Relaxed structures: WO3

Films of WO3 with (100) faces were cut to different thicknesses. Each has the bulk's composition, and bare surfaces. The in-plane lattice was held at the bulk's, and all atoms relaxed.

WO3 (P4/ncc), relaxed in PBEsol (Quantum ESPRESSO):
{"group": "P4/ncc", "origin": 2, "cell": {"a": 5.237, "c": 7.851}, "sites": [["O", "4c", 0.25, 0.25, 0.4939], ["O", "8f", 0.0415, 0.5415, 0.25], ["W", "4c", 0.25, 0.25, 0.2172]]}

The (100) surface of WO3 (P4/ncc), 5.3 Å film, relaxed in PBEsol (Quantum ESPRESSO):
16
Lattice="5.2373 0 0 0 7.8526 0 0 0 17.8511" pbc="T T F"
O 3.398 2.129 6.504
O 1.839 6.055 6.504
W 2.615 2.316 8
W 2.622 6.243 8
O 2.767 0.154 8.115
O 2.47 4.081 8.115
O 0.826 1.832 8.151
O 4.411 5.758 8.151
O 3.445 2.094 9.701
O 0.148 3.772 9.737
O 1.793 6.021 9.701
O 5.089 7.698 9.737
W 5.233 1.61 9.851
W 0.004 5.536 9.851
O 0.779 1.797 11.347
O 4.458 5.723 11.347

The (100) surface of WO3 (P4/ncc), 7.9 Å film, relaxed in PBEsol (Quantum ESPRESSO):
24
Lattice="5.2373 0 0 0 7.8526 0 0 0 20.4871" pbc="T T F"
O 2.893 2.013 6.283
O 2.344 5.939 6.283
W 2.488 2.242 7.918
W 2.749 6.168 7.918
O 2.718 0.085 8.058
O 2.519 4.011 8.058
O 0.764 1.863 8.482
O 4.473 5.789 8.482
O 3.645 2 9.382
O 1.592 5.926 9.382
W 0 1.651 10.244
O 0 3.828 10.244
W 0 5.577 10.244
O 0 7.754 10.244
O 1.592 2 11.105
O 3.645 5.926 11.105
O 4.473 1.863 12.006
O 0.764 5.789 12.006
O 2.519 0.085 12.43
O 2.718 4.011 12.43
W 2.749 2.242 12.569
W 2.488 6.168 12.569
O 2.344 2.013 14.204
O 2.893 5.939 14.204

The (100) surface of WO3 (P4/ncc), 10.5 Å film, relaxed in PBEsol (Quantum ESPRESSO):
32
Lattice="5.2373 0 0 0 7.8526 0 0 0 23.1232" pbc="T T F"
O 2.971 2.232 6.312
O 2.267 6.158 6.312
W 2.542 2.429 7.944
W 2.696 6.355 7.944
O 2.967 0.246 8.067
O 2.27 4.173 8.067
O 0.917 1.764 8.609
O 4.32 5.69 8.609
O 3.83 2.382 9.272
O 1.408 6.308 9.272
O 4.888 0.018 10.324
W 0.026 1.721 10.284
O 0.349 3.944 10.324
W 5.212 5.648 10.284
O 1.613 1.758 11.27
O 3.624 5.684 11.27
O 4.232 2.169 11.853
O 1.005 6.095 11.853
W 2.644 2.205 12.84
O 2.269 3.909 12.799
W 2.593 6.131 12.84
O 2.968 7.835 12.799
O 1.211 1.545 13.852
O 4.026 5.471 13.852
O 3.536 2.163 14.514
O 1.701 6.089 14.514
O 0.348 3.68 15.056
O 4.889 7.606 15.056
W 5.16 1.498 15.179
W 0.077 5.424 15.179
O 0.352 1.694 16.811
O 4.885 5.62 16.811

The (100) surface of WO3 (P4/ncc), 13.2 Å film, relaxed in PBEsol (Quantum ESPRESSO):
40
Lattice="5.2373 0 0 0 7.8526 0 0 0 25.7592" pbc="T T F"
O 2.893 2.076 6.294
O 2.344 6.002 6.294
W 2.514 2.293 7.937
W 2.724 6.219 7.937
O 2.848 0.13 8.072
O 2.389 4.056 8.072
O 0.857 1.771 8.598
O 4.38 5.697 8.598
O 3.755 2.146 9.32
O 1.482 6.073 9.32
W 0.005 1.659 10.314
O 0.16 3.842 10.342
W 5.233 5.585 10.314
O 5.078 7.769 10.342
O 1.617 1.859 11.289
O 3.62 5.786 11.289
O 4.213 1.947 11.881
O 1.025 5.873 11.881
W 2.619 2.157 12.88
O 2.619 3.912 12.88
W 2.619 6.083 12.88
O 2.619 7.838 12.88
O 1.025 1.947 13.878
O 4.213 5.873 13.878
O 3.62 1.859 14.47
O 1.617 5.786 14.47
W 5.233 1.659 15.445
O 5.078 3.842 15.417
W 0.005 5.585 15.445
O 0.16 7.769 15.417
O 1.482 2.146 16.439
O 3.755 6.073 16.439
O 4.38 1.771 17.161
O 0.857 5.697 17.161
O 2.389 0.13 17.687
O 2.848 4.056 17.687
W 2.724 2.293 17.822
W 2.514 6.219 17.822
O 2.344 2.076 19.465
O 2.893 6.002 19.465
